Relaxed structures: Mo2PtPd6

Films of Mo2PtPd6 were cut with (001) or (100) faces. Each has the bulk's composition, and bare surfaces. Indices refer to the conventional cell of the ordered crystal (C2/m). The in-plane lattice was held at the bulk's, and all atoms relaxed.

Mo2PtPd6 (C2/m), relaxed in PBEsol (VASP):
{"group": "C2/m", "cell": {"a": 11.644, "b": 3.895, "c": 6.122, "beta": 108.52}, "sites": [["Mo", "4i", 0.0542, 0.5, 0.3419], ["Pd", "4i", 0.1071, 0, 0.6645], ["Pd", "4i", 0.1633, 0.5, 0.9969], ["Pd", "4i", 0.2199, 0, 0.337], ["Pt", "2a", 0, 0, 0]]}

The (001) surface of Mo2PtPd6 (C2/m), 11.6 Å film, relaxed in r2SCAN (VASP):
18
Lattice="6.1857 -0.0058 0 -1.2488 3.7328 0 0 0 22.7732" pbc="T T F"
Pd 3.461 1.158 6.349
Pd 0.219 0.073 6.381
Mo 1.211 2.481 6.731
Pd 5.551 1.857 8.365
Pd 3.083 3.107 8.374
Pt 1.869 0.625 8.492
Pd 0.018 0.006 10.432
Pd 3.677 1.23 10.421
Mo 1.267 2.499 10.519
Pd 5.555 1.859 12.342
Mo 3.057 3.098 12.254
Pd 1.896 0.634 12.352
Pt 3.705 1.239 14.281
Pd 0.022 0.007 14.409
Pd 1.242 2.491 14.399
Mo 3.113 3.117 16.042
Pd 2.113 0.707 16.424
Pd 5.354 1.791 16.392

The (001) surface of Mo2PtPd6 (C2/m), 11.6 Å film, relaxed in PBEsol (VASP):
18
Lattice="6.139 0 0 -1.2359 3.6942 0 0 0 22.7732" pbc="T T F"
Pd 3.511 1.175 6.448
Pd 0.164 0.055 6.467
Mo 1.213 2.46 6.731
Pd -0.613 1.849 8.427
Pd 3.055 3.076 8.439
Pt 1.853 0.62 8.481
Pd 0.028 0.009 10.439
Pd 3.643 1.219 10.428
Mo 1.248 2.471 10.512
Pd 1.89 0.632 12.345
Pd 5.505 1.842 12.334
Mo 3.049 3.074 12.261
Pd 0.007 0.002 14.347
Pt 3.68 1.231 14.292
Pd 1.242 2.469 14.334
Mo 3.084 3.086 16.042
Pd 2.022 0.677 16.326
Pd 5.369 1.796 16.307

The (100) surface of Mo2PtPd6 (C2/m), 11.0 Å film, relaxed in r2SCAN (VASP):
18
Lattice="3.9361 0 0 0 6.1694 0 0 0 23.3758" pbc="T T F"
Pd 1.968 3.128 6.597
Pd 0 1.201 7.13
Pd 1.968 5.566 7.709
Mo 0 3.772 8.359
Pt 1.968 1.822 8.912
Mo 0 6.077 9.474
Pd 1.968 4.314 10.122
Pd 0 2.5 10.703
Pd 1.968 0.598 11.35
Pd 0 4.994 12.026
Pd 1.968 3.092 12.673
Pd 0 1.278 13.254
Mo 1.968 5.684 13.902
Pt 0 3.77 14.464
Mo 1.968 1.82 15.017
Pd 0 0.026 15.667
Pd 1.968 4.391 16.246
Pd 0 2.464 16.779

The (100) surface of Mo2PtPd6 (C2/m), 11.0 Å film, relaxed in PBEsol (VASP):
18
Lattice="3.8955 0 0 0 6.1217 0 0 0 23.3758" pbc="T T F"
Pd 1.948 3.103 6.626
Pd 0 1.199 7.168
Pd 1.948 5.523 7.75
Mo 0 3.729 8.357
Pt 1.948 1.813 8.935
Mo 0 6.049 9.511
Pd 1.948 4.284 10.128
Pd 0 2.476 10.716
Pd 1.948 0.594 11.356
Pd 0 4.954 12.02
Pd 1.948 3.073 12.659
Pd 0 1.265 13.248
Mo 1.948 5.621 13.865
Pt 0 3.736 14.44
Mo 1.948 1.82 15.019
Pd 0 0.026 15.626
Pd 1.948 4.35 16.208
Pd 0 2.445 16.75
